Relaxed structures: AlBN2

Biaxial strain was applied to AlBN2 in the (0001) plane. Positive strain is tensile. Indices refer to the conventional cell of the ordered crystal (R3m). On the cubic axes of the simpler crystal in which B and Al aren't told apart, (0001) is of the type {111}. The atoms and the rest of the lattice relaxed, so that the only stress is the imposed one.

AlBN2 (R3m), relaxed in TPSS (VASP):
{"group": "R3m", "cell": {"a": 2.861, "c": 14.045}, "sites": [["Al", "3a", 0, 0, 0.0009], ["B", "3a", 0, 0, 0.4954], ["N", "3a", 0, 0, 0.3868], ["N", "3a", 0, 0, 0.8669]]}

AlBN2 (R3m), -2% biaxial strain in the (0001) plane, relaxed in r2SCAN (VASP):
{"group": "R3m", "cell": {"a": 2.795, "c": 14.049}, "sites": [["Al", "3a", 0, 0, 0.9998], ["B", "3a", 0, 0, 0.5045], ["N", "3a", 0, 0, 0.133], ["N", "3a", 0, 0, 0.6127]]}

AlBN2 (R3m), -2% biaxial strain in the (0001) plane, relaxed in TPSS (VASP):
{"group": "R3m", "cell": {"a": 2.803, "c": 14.128}, "sites": [["Al", "3a", 0, 0, 0.0001], ["B", "3a", 0, 0, 0.4956], ["N", "3a", 0, 0, 0.3876], ["N", "3a", 0, 0, 0.8668]]}

AlBN2 (R3m), -1% biaxial strain in the (0001) plane, relaxed in r2SCAN (VASP):
{"group": "R3m", "cell": {"a": 2.824, "c": 14.009}, "sites": [["Al", "3a", 0, 0, 0.0007], ["B", "3a", 0, 0, 0.4954], ["N", "3a", 0, 0, 0.3869], ["N", "3a", 0, 0, 0.867]]}

AlBN2 (R3m), -1% biaxial strain in the (0001) plane, relaxed in TPSS (VASP):
{"group": "R3m", "cell": {"a": 2.832, "c": 14.087}, "sites": [["Al", "3a", 0, 0, 0.0005], ["B", "3a", 0, 0, 0.4955], ["N", "3a", 0, 0, 0.3872], ["N", "3a", 0, 0, 0.8668]]}

AlBN2 (R3m), +1% biaxial strain in the (0001) plane, relaxed in r2SCAN (VASP):
{"group": "R3m", "cell": {"a": 2.881, "c": 13.93}, "sites": [["Al", "3a", 0, 0, 0.9985], ["B", "3a", 0, 0, 0.5048], ["N", "3a", 0, 0, 0.1329], ["N", "3a", 0, 0, 0.6138]]}

AlBN2 (R3m), +1% biaxial strain in the (0001) plane, relaxed in TPSS (VASP):
{"group": "R3m", "cell": {"a": 2.889, "c": 14.004}, "sites": [["Al", "3a", 0, 0, 0.9987], ["B", "3a", 0, 0, 0.5047], ["N", "3a", 0, 0, 0.1331], ["N", "3a", 0, 0, 0.6135]]}

AlBN2 (R3m), +2% biaxial strain in the (0001) plane, relaxed in r2SCAN (VASP):
{"group": "R3m", "cell": {"a": 2.909, "c": 13.89}, "sites": [["Al", "3a", 0, 0, 0.0019], ["B", "3a", 0, 0, 0.4951], ["N", "3a", 0, 0, 0.3859], ["N", "3a", 0, 0, 0.8671]]}

AlBN2 (R3m), +2% biaxial strain in the (0001) plane, relaxed in TPSS (VASP):
{"group": "R3m", "cell": {"a": 2.918, "c": 13.964}, "sites": [["Al", "3a", 0, 0, 0.0017], ["B", "3a", 0, 0, 0.4952], ["N", "3a", 0, 0, 0.3861], ["N", "3a", 0, 0, 0.8669]]}

AlBN2 (R3m), +2% biaxial strain in the (0001) plane, relaxed in LDA (CP2K):
{"group": "R3m", "cell": {"a": 2.874, "c": 13.806}, "sites": [["Al", "3a", 0, 0, 0.9985], ["B", "3a", 0, 0, 0.5044], ["N", "3a", 0, 0, 0.1333], ["N", "3a", 0, 0, 0.6139]]}

AlBN2 (R3m), +2% biaxial strain in the (0001) plane, other dimensions held, relaxed in r2SCAN (VASP):
{"group": "R3m", "cell": {"a": 2.909, "c": 13.969}, "sites": [["Al", "3a", 0, 0, 0.0018], ["B", "3a", 0, 0, 0.495], ["N", "3a", 0, 0, 0.386], ["N", "3a", 0, 0, 0.8672]]}

AlBN2 (R3m), +2% biaxial strain in the (0001) plane, other dimensions held, relaxed in TPSS (VASP):
{"group": "R3m", "cell": {"a": 2.918, "c": 14.045}, "sites": [["Al", "3a", 0, 0, 0.0016], ["B", "3a", 0, 0, 0.4951], ["N", "3a", 0, 0, 0.3863], ["N", "3a", 0, 0, 0.867]]}
